Relaxed structures: Mg2GaBiO6

Biaxial strain was applied to Mg2GaBiO6 in the (10-10) plane. Positive strain is tensile. The atoms and the rest of the lattice relaxed, so that the only stress is the imposed one.

Mg2GaBiO6 (R3), relaxed in PBEsol0 (VASP):
{"group": "R3", "cell": {"a": 5.166, "c": 13.802}, "sites": [["Bi", "3a", 0, 0, 0.9991], ["Ga", "3a", 0, 0, 0.5014], ["Mg", "3a", 0, 0, 0.289], ["Mg", "3a", 0, 0, 0.7904], ["O", "9b", 0.0343, 0.6814, 0.5617], ["O", "9b", 0.0413, 0.3724, 0.0647]]}

Mg2GaBiO6 (R3), -1.5% biaxial strain in the (10-10) plane, relaxed in r2SCAN (our DFT code):
10
Lattice="-4.5798 -2.5673 1.5271 -4.5798 2.5668 1.5263 -4.575 0.0005 -3.0391" pbc="T T T"
Bi -4.58 0.007 -3.032
O -7.702 -0.976 -1.457
O -5.456 0.757 -1.325
O -7.706 1.728 -0.142
O -5.473 -1.503 0.001
Mg -10.858 0.003 0.006
Ga -6.894 -0.009 0.021
Mg -3.966 -0.004 -0.011
O -5.474 0.735 1.339
O -7.707 -0.739 1.625

Mg2GaBiO6 (R3), -1.5% biaxial strain in the (10-10) plane, relaxed in PBEsol (our DFT code):
10
Lattice="-4.5819 -2.5754 1.5323 -4.5819 2.5749 1.5315 -4.5772 0.0005 -3.0498" pbc="T T T"
Bi -4.589 0.007 -3.042
O -7.702 -0.981 -1.465
O -5.459 0.759 -1.322
O -7.707 1.738 -0.143
O -5.476 -1.501 -0.004
Mg -10.861 0.004 0.005
Ga -6.907 -0.009 0.02
Mg -3.965 -0.004 -0.011
O -5.477 0.73 1.34
O -7.707 -0.742 1.634

Mg2GaBiO6 (R3), -1.5% biaxial strain in the (10-10) plane, relaxed in mBEEF (VASP):
10
Lattice="-4.6004 -2.5679 1.5246 -4.6004 2.5661 1.5216 -4.5978 0.0018 -3.0388" pbc="T T T"
Bi -9.196 -2.561 -1.508
O -7.738 -0.975 -1.463
O -5.48 0.761 -1.33
O -7.742 1.729 -0.142
O -5.497 -1.509 -0.001
Mg -10.921 0.002 0.001
Ga -6.919 -0.002 0.011
Mg -3.996 -0.005 -0.012
O -5.497 0.737 1.343
O -7.741 -0.745 1.619

Mg2GaBiO6 (R3), -1.5% biaxial strain in the (10-10) plane, relaxed in PBEsol0 (VASP):
10
Lattice="-4.533 -2.5444 1.5142 -4.533 2.544 1.5135 -4.5282 0.0004 -3.0132" pbc="T T T"
Bi -9.059 -2.538 -1.492
O -7.631 -0.973 -1.439
O -5.401 0.74 -1.325
O -7.635 1.711 -0.149
O -5.417 -1.494 0.015
Mg -10.736 0.004 0.006
Ga -6.823 -0.009 0.021
Mg -3.922 -0.004 -0.012
O -5.418 0.742 1.326
O -7.637 -0.723 1.614

Mg2GaBiO6 (R3), -1.5% biaxial strain in the (10-10) plane, relaxed in HSE06 (VASP):
10
Lattice="-4.5745 -2.562 1.5254 -4.5745 2.5615 1.5245 -4.5686 0.0005 -3.032" pbc="T T T"
Bi -9.138 -2.555 -1.499
O -7.699 -0.981 -1.449
O -5.446 0.748 -1.337
O -7.704 1.724 -0.146
O -5.464 -1.507 0.016
Mg -10.836 0.003 0.009
Ga -6.888 -0.009 0.023
Mg -3.963 -0.004 -0.011
O -5.465 0.75 1.339
O -7.707 -0.732 1.628

Mg2GaBiO6 (R3), -3% biaxial strain in the (10-10) plane, relaxed in r2SCAN (our DFT code):
10
Lattice="-4.5113 -2.5283 1.5497 -4.5113 2.5276 1.5485 -4.5028 0.0007 -3.0733" pbc="T T T"
Bi -4.518 0.014 -3.058
O -7.58 -0.949 -1.474
O -5.362 0.748 -1.336
O -7.59 1.705 -0.14
O -5.394 -1.485 0.004
Mg -10.683 0.008 0.009
Ga -6.798 -0.018 0.039
Mg -3.899 -0.009 -0.024
O -5.397 0.713 1.359
O -7.59 -0.727 1.659

Mg2GaBiO6 (R3), -3% biaxial strain in the (10-10) plane, relaxed in PBEsol (our DFT code):
10
Lattice="-4.5133 -2.5363 1.5551 -4.5133 2.5356 1.554 -4.5052 0.0007 -3.085" pbc="T T T"
Bi -4.528 0.014 -3.07
O -7.58 -0.953 -1.483
O -5.365 0.749 -1.334
O -7.589 1.715 -0.142
O -5.397 -1.483 -0.001
Mg -10.686 0.008 0.008
Ga -6.811 -0.018 0.039
Mg -3.897 -0.009 -0.024
O -5.399 0.707 1.359
O -7.59 -0.729 1.669

Mg2GaBiO6 (R3), -3% biaxial strain in the (10-10) plane, relaxed in PBEsol0 (VASP):
10
Lattice="-4.4652 -2.5058 1.5371 -4.4652 2.5051 1.536 -4.4568 0.0007 -3.0481" pbc="T T T"
Bi -8.931 -2.492 -1.496
O -7.509 -0.945 -1.456
O -5.307 0.731 -1.337
O -7.519 1.688 -0.148
O -5.339 -1.477 0.017
Mg -10.564 0.009 0.009
Ga -6.728 -0.018 0.04
Mg -3.855 -0.009 -0.024
O -5.342 0.718 1.345
O -7.521 -0.711 1.649

Mg2GaBiO6 (R3), -3% biaxial strain in the (10-10) plane, relaxed in HSE06 (VASP):
10
Lattice="-4.5063 -2.5232 1.5487 -4.5063 2.5223 1.5473 -4.4961 0.0009 -3.066" pbc="T T T"
Bi -9.008 -2.509 -1.503
O -7.576 -0.953 -1.465
O -5.352 0.74 -1.348
O -7.587 1.7 -0.143
O -5.386 -1.488 0.019
Mg -10.662 0.009 0.013
Ga -6.792 -0.018 0.044
Mg -3.896 -0.009 -0.023
O -5.389 0.726 1.36
O -7.59 -0.72 1.664

Mg2GaBiO6 (R3), -4.5% biaxial strain in the (10-10) plane, relaxed in r2SCAN (our DFT code):
10
Lattice="-4.4426 -2.4894 1.5734 -4.4426 2.4884 1.5718 -4.4311 0.001 -3.1118" pbc="T T T"
Bi -4.458 0.022 -3.089
O -7.458 -0.92 -1.493
O -5.266 0.738 -1.351
O -7.474 1.681 -0.141
O -5.315 -1.468 0.006
Mg -10.508 0.015 0.011
Mg -3.832 -0.015 -0.037
Ga -6.704 -0.028 0.057
O -5.32 0.691 1.379
O -7.472 -0.714 1.696

Mg2GaBiO6 (R3), -4.5% biaxial strain in the (10-10) plane, relaxed in PBEsol (our DFT code):
10
Lattice="-4.4446 -2.4972 1.5795 -4.4446 2.4963 1.5779 -4.4333 0.001 -3.1244" pbc="T T T"
Bi -4.468 0.022 -3.101
O -7.458 -0.924 -1.502
O -5.27 0.738 -1.35
O -7.473 1.692 -0.143
O -5.318 -1.467 0.002
Mg -10.511 0.015 0.01
Mg -3.83 -0.015 -0.037
Ga -6.718 -0.028 0.057
O -5.322 0.684 1.38
O -7.472 -0.716 1.705

Mg2GaBiO6 (R3), -4.5% biaxial strain in the (10-10) plane, relaxed in mBEEF (VASP):
10
Lattice="-4.4643 -2.4886 1.5741 -4.4643 2.489 1.5747 -4.4497 -0.0004 -3.1069" pbc="T T T"
Bi -8.934 -2.468 -1.51
O -7.487 -0.922 -1.495
O -5.277 0.749 -1.358
O -7.502 1.677 -0.129
O -5.338 -1.465 0.008
Mg -10.564 0.016 0.018
Mg -3.865 -0.013 -0.035
Ga -6.754 -0.039 0.066
O -5.342 0.697 1.387
O -7.506 -0.721 1.703

Mg2GaBiO6 (R3), -4.5% biaxial strain in the (10-10) plane, relaxed in PBEsol0 (VASP):
10
Lattice="-4.3972 -2.4671 1.5609 -4.3972 2.4663 1.5595 -4.3858 0.0008 -3.0871" pbc="T T T"
Bi -8.804 -2.446 -1.504
O -7.388 -0.916 -1.477
O -5.213 0.721 -1.352
O -7.403 1.666 -0.148
O -5.261 -1.461 0.02
Mg -10.39 0.017 0.011
Mg -3.789 -0.016 -0.037
Ga -6.636 -0.028 0.058
O -5.265 0.695 1.366
O -7.404 -0.698 1.686

Mg2GaBiO6 (R3), -4.5% biaxial strain in the (10-10) plane, relaxed in HSE06 (VASP):
10
Lattice="-4.438 -2.4843 1.5732 -4.438 2.4832 1.5714 -4.4239 0.0011 -3.1038" pbc="T T T"
Bi -8.879 -2.462 -1.509
O -7.453 -0.925 -1.484
O -5.256 0.731 -1.363
O -7.47 1.676 -0.142
O -5.307 -1.47 0.023
Mg -10.488 0.016 0.017
Mg -3.829 -0.016 -0.036
Ga -6.698 -0.029 0.063
O -5.313 0.703 1.381
O -7.472 -0.708 1.701

Mg2GaBiO6 (R3), -4.5% biaxial strain in the (10-10) plane, other dimensions held, relaxed in r2SCAN (our DFT code):
10
Lattice="-4.4387 -2.4889 1.5047 -4.4387 2.4889 1.5047 -4.4387 0 -3.0093" pbc="T T T"
Bi -4.467 0.012 -2.996
O -7.463 -0.928 -1.468
O -5.282 0.751 -1.296
O -7.469 1.692 -0.14
O -5.304 -1.466 -0.03
Mg -10.532 0.008 -0.009
Ga -6.693 -0.014 0.019
Mg -3.839 -0.008 -0.024
O -5.304 0.682 1.327
O -7.463 -0.728 1.608

Mg2GaBiO6 (R3), -4.5% biaxial strain in the (10-10) plane, other dimensions held, relaxed in PBEsol (our DFT code):
10
Lattice="-4.4408 -2.4967 1.5094 -4.4408 2.4967 1.5094 -4.4408 0 -3.0188" pbc="T T T"
Bi -4.478 0.011 -3.005
O -7.463 -0.933 -1.475
O -5.285 0.753 -1.292
O -7.468 1.703 -0.142
O -5.305 -1.464 -0.035
Mg -10.535 0.008 -0.01
Ga -6.707 -0.014 0.019
Mg -3.836 -0.009 -0.024
O -5.306 0.676 1.327
O -7.464 -0.73 1.617

Mg2GaBiO6 (R3), -4.5% biaxial strain in the (10-10) plane, other dimensions held, relaxed in mBEEF (VASP):
10
Lattice="-4.4595 -2.4888 1.5046 -4.4595 2.4888 1.5046 -4.4595 0 -3.0093" pbc="T T T"
Bi -4.478 0.013 -2.995
O -7.497 -0.925 -1.469
O -5.303 0.758 -1.308
O -7.503 1.685 -0.139
O -5.328 -1.468 -0.029
Mg -10.592 0.009 -0.011
Ga -6.715 -0.024 0.032
Mg -3.867 -0.007 -0.028
O -5.331 0.691 1.328
O -7.5 -0.731 1.61

Mg2GaBiO6 (R3), -4.5% biaxial strain in the (10-10) plane, other dimensions held, relaxed in PBEsol0 (VASP):
10
Lattice="-4.3934 -2.4667 1.4913 -4.3934 2.4667 1.4913 -4.3934 0 -2.9825" pbc="T T T"
Bi -4.417 0.011 -2.969
O -7.392 -0.924 -1.45
O -5.229 0.736 -1.294
O -7.397 1.677 -0.147
O -5.249 -1.457 -0.019
Mg -10.416 0.009 -0.009
Ga -6.625 -0.014 0.019
Mg -3.796 -0.009 -0.024
O -5.249 0.686 1.313
O -7.393 -0.713 1.597

Mg2GaBiO6 (R3), -4.5% biaxial strain in the (10-10) plane, other dimensions held, relaxed in HSE06 (VASP):
10
Lattice="-4.4333 -2.4837 1.5015 -4.4333 2.4837 1.5015 -4.4333 0 -3.0031" pbc="T T T"
Bi -4.452 0.011 -2.99
O -7.459 -0.932 -1.462
O -5.274 0.743 -1.307
O -7.465 1.688 -0.146
O -5.296 -1.469 -0.017
Mg -10.512 0.008 -0.009
Ga -6.686 -0.014 0.02
Mg -3.835 -0.009 -0.025
O -5.296 0.695 1.325
O -7.461 -0.721 1.609
